Computed properties of Nb3MoCo2 (Fmm2)

The starting structure is that of Ta3MoCo2 (Fmm2), with Ta replaced by Nb.

How was it computed?
GPAW relaxed the cell in PBEsol, with GPAW's PBE PAW data sets, plane waves to 650 eV, Gaussian smearing of 0.1 eV. A copy was also relaxed with the machine-learned potential PET-OMat-S.

Computing times, on virtual CPUs of a shared server
Method | k-points | One run
PBEsol (GPAW) | 11×11×11 | 3.4 min on 8 CPUs
PET-OMat-S | n/a | under 1 s on 1 CPU
One run is the wall time to compute the 6-atom cell from scratch, at fixed geometry with those k-points, plus any analysis of its bands, orbitals and charges, which differs between methods.

The density of states is a broadened average over interpolated bands, and can be 20% or more from the value at the Fermi level itself. The properties listed below are for a state with no moment on Co.

What does the calculation predict?
Property | PBEsol | PET-OMat-S
Formation energy (eV/atom) | −0.157 | −0.112
Volume per atom (Å³) | 14.68 | 15.26
Bulk modulus (GPa) | n/a | 205
Density of states at E_F (states/eV per atom) | 0.94 | n/a

It has no band gap in PBEsol, and the states at the Fermi level are mainly Nb d and Co d.

What is known of its stability?
At 0 K, PET-OMat-S finds no imaginary vibration in a supercell of 48 atoms.

Where are the atoms?
data_Nb3MoCo2
_symmetry_space_group_name_H-M 'Fmm2'
_symmetry_Int_Tables_number 42
_cell_length_a 4.882
_cell_length_b 8.529
_cell_length_c 8.461
_cell_angle_alpha 90
_cell_angle_beta 90
_cell_angle_gamma 90
loop_
_atom_site_label
_atom_site_fract_x
_atom_site_fract_y
_atom_site_fract_z
Co1 0.25 0.25 0.2495
Nb1 0 0 0.8421
Nb2 0 0.3406 0.0002
Mo1 0 0 0.1587